Relaxed structures: CaTi2O4

In CaTi2O4, one Ti atom in 12 was replaced by Sb or Ta. All runs used one cell of 42 atoms, in which the atoms and the lattice relaxed.

Sb substituting for Ti in CaTi2O4 (Cmcm), 1 in 12, relaxed in r2SCAN:
42
Lattice="4.6214 4.9207 -0.0147 -4.6214 4.9207 -0.0147 0 -0.0305 10.188" pbc="T T T"
Ti 0.203 3.625 0.659
Ti 2.878 3.625 0.659
Sb -3.081 3.688 0.666
O -1.424 2.169 1.032
O -0.117 7.09 1.018
O 1.54 2.104 1.09
O 0.017 4.283 2.51
O 3.064 4.283 2.51
Ca -0.019 1.204 2.628
Ca -1.522 6.125 2.614
Ca 1.54 6.069 2.566
O -3.081 4.545 2.931
O -1.559 2.313 4.027
O 1.54 2.314 4.046
O 0.019 7.233 4.012
Ti -3.081 3.712 4.529
Ti 0.008 3.719 4.453
Ti 3.073 3.719 4.453
O 1.54 4.924 5.094
O -1.526 4.911 5.188
O 4.607 4.911 5.188
Ti 0.012 6.145 5.723
Ti 3.069 6.145 5.723
Ti -3.081 6.16 5.75
O 0.007 2.632 6.169
O 1.54 7.527 6.209
O -1.548 7.552 6.154
Ca -1.518 3.749 7.619
Ca 1.54 3.747 7.608
O -3.081 5.494 7.604
O 0.013 5.536 7.59
O 3.068 5.536 7.59
Ca -0.022 8.67 7.604
O -1.574 7.495 9.043
O 0.033 2.574 9.058
O 1.54 7.523 9.057
Ti -3.081 6.13 9.419
Ti -0.07 6.144 9.437
Ti 3.151 6.144 9.437
O -1.31 4.78 9.928
O 4.391 4.78 9.928
O 1.54 4.952 10.09

Sb substituting for Ti in CaTi2O4 (Cmcm), 1 in 12, relaxed in PBEsol:
42
Lattice="4.5763 4.898 -0.0057 -4.5763 4.898 -0.0057 0 -0.0117 10.1436" pbc="T T T"
Ti 0.13 3.648 0.62
Ti 2.921 3.648 0.62
Sb -3.051 3.622 0.764
O -0.085 7.036 1.05
O -1.441 2.138 1.056
O 1.525 2.182 1.085
O -0.017 4.249 2.502
O 3.068 4.249 2.502
Ca -0.013 1.231 2.616
Ca 1.525 5.956 2.629
Ca -1.513 6.129 2.61
O -3.051 4.53 2.894
O -1.551 2.311 4.008
O 1.525 2.316 4.026
O 0.026 7.209 4.002
Ti -0.005 3.704 4.429
Ti 3.055 3.704 4.429
Ti -3.051 3.686 4.512
O 1.525 4.916 5.047
O -1.516 4.906 5.148
O -0.009 0.008 5.153
Ti -3.051 6.132 5.735
Ti 0.011 6.124 5.718
Ti 3.04 6.124 5.718
O -0.002 2.626 6.149
O -1.523 7.524 6.143
O 1.525 7.502 6.206
Ca -1.515 3.749 7.608
Ca 1.525 3.73 7.562
O -3.051 5.518 7.578
O 0.013 5.51 7.564
O 3.038 5.51 7.564
Ca -0.01 8.648 7.602
O 0.019 2.592 9.018
O -1.544 7.49 9.012
O 1.525 7.496 9.027
Ti -0.026 6.105 9.41
Ti 3.077 6.105 9.41
Ti -3.051 6.156 9.397
O -1.392 4.808 9.908
O 4.443 4.808 9.908
O 1.525 4.92 10.06

Sb substituting for Ti in CaTi2O4 (Cmcm), 1 in 12, relaxed in HISS:
42
Lattice="4.7834 4.7767 -0.0084 -4.7834 4.7767 -0.0084 0 -0.0167 10.0832" pbc="T T T"
Ti 0.008 3.638 0.561
Ti 3.181 3.638 0.561
Sb -3.189 3.479 0.677
O -1.582 2.085 1.02
O 1.594 2.21 0.999
O -0.012 6.862 1.012
O -0.051 4.186 2.486
O 3.239 4.186 2.486
Ca 0.017 1.258 2.559
Ca 1.594 5.842 2.623
Ca -1.611 6.035 2.55
O -3.189 4.488 2.968
O -1.621 2.204 4.01
O 1.594 2.301 4.021
O 0.026 6.981 4.001
Ti -0.025 3.645 4.447
Ti 3.213 3.645 4.447
Ti -3.189 3.666 4.548
O 1.594 4.748 5.065
O -1.577 4.745 5.218
O -0.018 9.522 5.209
Ti 0.008 5.935 5.642
Ti 3.181 5.935 5.642
Ti -3.189 5.956 5.647
O -0.028 2.571 6.071
O -1.566 7.348 6.062
O 1.594 7.28 6.148
Ca -1.595 3.624 7.538
Ca 1.594 3.586 7.494
O 0.034 5.309 7.528
O 3.155 5.309 7.528
O -3.189 5.364 7.528
Ca 0.001 8.401 7.53
O -0.003 2.535 9.008
O -1.592 7.311 8.999
O 1.594 7.284 9.002
Ti -3.189 6.041 9.346
Ti -0.015 5.855 9.379
Ti 3.204 5.855 9.379
O -1.519 4.717 9.802
O 4.708 4.717 9.802
O 1.594 4.722 9.969

Ta substituting for Ti in CaTi2O4 (Cmcm), 1 in 12, relaxed in r2SCAN:
42
Lattice="4.6395 4.8562 0.009 -4.6395 4.8562 0.009 0 0.0187 10.054" pbc="T T T"
O -1.481 4.854 0.011
O 4.574 4.854 0.011
Ti 0.063 3.649 0.649
Ti 3.031 3.649 0.649
Ta -3.093 3.701 0.637
O -1.565 2.291 1.073
O 1.547 2.255 1.096
O 0.019 7.147 1.082
Ca -0.014 1.207 2.54
O -3.093 4.3 2.525
O -0.003 4.274 2.52
O 3.096 4.274 2.52
Ca -1.533 6.063 2.549
Ca 1.547 6.014 2.566
O -1.553 2.281 3.963
O 1.547 2.276 3.968
O 0.006 7.137 3.972
Ti -3.093 3.666 4.429
Ti 0 3.669 4.399
Ti 3.093 3.669 4.399
O -0.002 0.013 5.024
O -1.544 4.869 5.034
O 1.547 4.875 5.015
Ti -3.093 6.057 5.683
Ti 0.005 6.056 5.673
Ti 3.088 6.056 5.673
O -0.002 2.597 6.101
O -1.544 7.453 6.11
O 1.547 7.457 6.116
Ca -1.537 3.702 7.52
Ca 1.547 3.656 7.549
O -3.093 5.449 7.541
O 0.014 5.448 7.545
O 3.079 5.448 7.545
Ca -0.009 8.558 7.529
O -0.019 2.594 8.998
O -1.528 7.45 9.007
O 1.547 7.473 8.974
Ti -3.093 6.036 9.437
Ti 0.005 6.058 9.398
Ti 3.088 6.058 9.398
O 1.547 4.894 10.053

Ta substituting for Ti in CaTi2O4 (Cmcm), 1 in 12, relaxed in PBEsol:
42
Lattice="4.5615 4.859 0.0085 -4.5615 4.859 0.0085 0 0.0176 10.0454" pbc="T T T"
Ta -3.041 3.68 0.651
Ti 0.05 3.65 0.656
Ti 2.991 3.65 0.656
O -1.54 2.276 1.083
O 1.521 2.253 1.098
O 0.02 7.135 1.091
Ca -0.011 1.198 2.541
O -3.041 4.287 2.528
O -0.01 4.262 2.518
O 3.051 4.262 2.518
Ca -1.51 6.057 2.549
Ca 1.521 5.991 2.572
O -1.526 2.278 3.951
O 1.521 2.275 3.956
O 0.006 7.137 3.96
Ti -3.041 3.659 4.416
Ti -0.002 3.665 4.384
Ti 3.043 3.665 4.384
O -0.001 0.01 5.03
O -1.52 4.869 5.039
O 1.521 4.874 5.015
Ti -3.041 6.072 5.688
Ti 0.004 6.069 5.677
Ti 3.037 6.069 5.677
O -0.001 2.602 6.102
O -1.52 7.461 6.111
O 1.521 7.461 6.119
Ca -1.513 3.715 7.509
Ca 1.521 3.682 7.539
O -3.041 5.469 7.54
O 0.01 5.462 7.535
O 3.032 5.462 7.535
Ca -0.008 8.574 7.517
O -0.016 2.603 8.979
O -1.504 7.462 8.987
O 1.521 7.478 8.96
Ti -3.041 6.068 9.411
Ti -0.001 6.062 9.378
Ti 3.042 6.062 9.378
O -1.471 4.879 10.046
O 1.521 4.889 10.036
O 4.512 4.879 10.046

Ta substituting for Ti in CaTi2O4 (Cmcm), 1 in 12, relaxed in HSE06:
42
Lattice="4.8321 4.7371 0.008 -4.8321 4.7371 0.008 0 0.0163 9.9379" pbc="T T T"
O -1.589 4.739 0.031
O 4.81 4.739 0.031
O 1.611 4.762 0.016
Ta -3.221 3.597 0.616
Ti 0.032 3.603 0.595
Ti 3.19 3.603 0.595
O -1.649 2.228 1.039
O 1.611 2.219 1.044
O 0.038 6.966 1.047
Ca -0.011 1.209 2.509
O -3.221 4.198 2.489
O -0.017 4.181 2.49
O 3.238 4.181 2.49
Ca -1.6 5.946 2.517
Ca 1.611 5.854 2.545
O -1.619 2.21 3.941
O 1.611 2.213 3.939
O 0.008 6.948 3.949
Ti -3.221 3.594 4.424
Ti -0.001 3.601 4.387
Ti 3.222 3.601 4.387
O 0 0.023 4.937
O -1.611 4.76 4.945
O 1.611 4.765 4.928
Ti -3.221 5.872 5.577
Ti -0.002 5.874 5.569
Ti 3.224 5.874 5.569
O -0.004 2.543 6.013
O -1.607 7.28 6.021
O 1.611 7.274 6.032
Ca -1.602 3.576 7.437
Ca -0.009 8.314 7.445
Ca 1.611 3.555 7.454
O -3.221 5.31 7.457
O 0.005 5.298 7.462
O 3.216 5.298 7.462
O -0.015 2.543 8.91
O -1.596 7.28 8.918
O 1.611 7.277 8.89
Ti -3.221 5.909 9.346
Ti -0.007 5.862 9.331
Ti 3.228 5.862 9.331

Ta substituting for Ti in CaTi2O4 (Cmcm), 1 in 12, relaxed in HISS:
42
Lattice="4.8164 4.7192 0.0072 -4.8164 4.7192 0.0072 0 0.0146 9.9228" pbc="T T T"
O -1.583 4.717 0.03
O 4.794 4.717 0.03
Ta -3.211 3.593 0.61
Ti 0.029 3.598 0.592
Ti 3.182 3.598 0.592
O -1.656 2.223 1.039
O 1.605 2.22 1.043
O 0.05 6.942 1.046
Ca -0.01 1.216 2.498
O -3.211 4.185 2.486
O -0.017 4.171 2.487
O 3.228 4.171 2.487
Ca 1.605 5.841 2.547
Ca -1.595 5.935 2.505
O -1.611 2.201 3.934
O 1.605 2.204 3.931
O 0.006 6.92 3.941
Ti -3.211 3.59 4.411
Ti -0.003 3.597 4.379
Ti 3.214 3.597 4.379
O 1.605 4.735 4.94
O 0 0.009 4.956
O -1.606 4.728 4.963
Ti -3.211 5.848 5.564
Ti -0.002 5.848 5.56
Ti 3.213 5.848 5.56
O -0.002 2.531 5.998
O 1.605 7.243 6.014
O -1.604 7.25 6.006
Ca 1.605 3.532 7.444
Ca -1.598 3.556 7.421
O -3.211 5.279 7.439
O 0.005 5.268 7.449
O 3.206 5.268 7.449
Ca -0.007 8.275 7.429
O -0.026 2.533 8.9
O 1.605 7.246 8.876
O -1.579 7.252 8.907
Ti -0.006 5.835 9.314
Ti 3.217 5.835 9.314
Ti -3.211 5.884 9.324
O 1.605 4.748 9.921
